Relaxed structures: MnAu7

One point defect at a time was put into MnAu7: Au vacancy (site 2 of 3); Mn interstitial. The perfect cell has 32 atoms. Its lattice was held, and the atoms relaxed.

A neutral Au vacancy (site 2 of 3) in MnAu7 (I4/mmm), 32-atom cell, spin-polarized, relaxed in PBEsol:
{"group": "Fmmm", "cell": {"a": 11.518, "b": 11.518, "c": 16.182}, "sites": [["Au", "4a", 0, 0, 0], ["Au", "8c", 0, 0.25, 0.25], ["Au", "8e", 0.25, 0.25, 0], ["Au", "8f", 0.25, 0.25, 0.25], ["Au", "8g", 0.2404, 0, 0.5], ["Au", "8i", 0, 0, 0.25], ["Au", "32p", 0.1221, 0.124, 0.3767], ["Au", "32p", 0.1262, 0.1244, 0.1242], ["Mn", "8d", 0.25, 0, 0.25], ["Mn", "8h", 0, 0.2462, 0.5]]}

A neutral Mn interstitial in MnAu7 (I4/mmm), 32-atom cell, spin-polarized, relaxed in PBEsol:
33
Lattice="0 -8.1446 0 0 0 -8.1446 8.0909 -4.0723 -4.0723" pbc="T T T"
Au 6.377 -3.896 -10.336
Au 4.231 -9.993 -10.159
Au 4.199 -5.961 -10.163
Au 6.219 -7.986 -10.092
Mn 6.134 -9.964 -8.145
Au 4.132 -7.97 -8.145
Au 0.363 -6.738 -8.145
Au 6.201 -5.979 -8.145
Mn 2.556 -5.641 -8.145
Au 0.211 -3.864 -8.145
Au 4.482 -3.861 -8.145
Au 2.357 -2.038 -8.145
Mn 0.101 -0.937 -8.145
Au 6.219 -7.986 -6.197
Au 2.089 -7.944 -6.203
Au 4.231 -9.993 -6.13
Au 4.199 -5.961 -6.127
Au 2.231 -3.932 -6.062
Au 6.377 -3.896 -5.953
Au 0.209 -1.956 -5.884
Au 0.106 -5.784 -5.717
Au 6.016 -9.773 -4.072
Au 0.103 -7.99 -4.072
Mn 4.054 -7.996 -4.072
Au 6 -6.169 -4.072
Au 2.322 -5.99 -4.072
Au 4.281 -3.889 -4.072
Mn 0.227 -3.829 -4.072
Au 2.297 -1.831 -4.072
Au 0.106 -5.784 -2.428
Au 0.209 -1.956 -2.26
Au 2.231 -3.932 -2.083
Au 2.089 -7.944 -1.941
